Relaxed structures: Sc4AlN5

In Sc4AlN5, every Sc atom was replaced by Ti, Ga or Y. Each began in the structure of Sc4AlN5, and the atoms and the lattice relaxed within its symmetry.

Y4AlN5 (C2/m), held on the lattice of Sc4AlN5, relaxed in PBE (VASP):
{"group": "C2/m", "cell": {"a": 10.402, "b": 3.139, "c": 7.692, "beta": 119.15}, "sites": [["Al", "2b", 0, 0.5, 0], ["N", "2d", 0, 0.5, 0.5], ["N", "4i", 0.0853, 0, 0.911], ["N", "4i", 0.1954, 0.5, 0.282], ["Y", "4i", 0.1033, 0, 0.3962], ["Y", "4i", 0.196, 0.5, 0.8085]]}
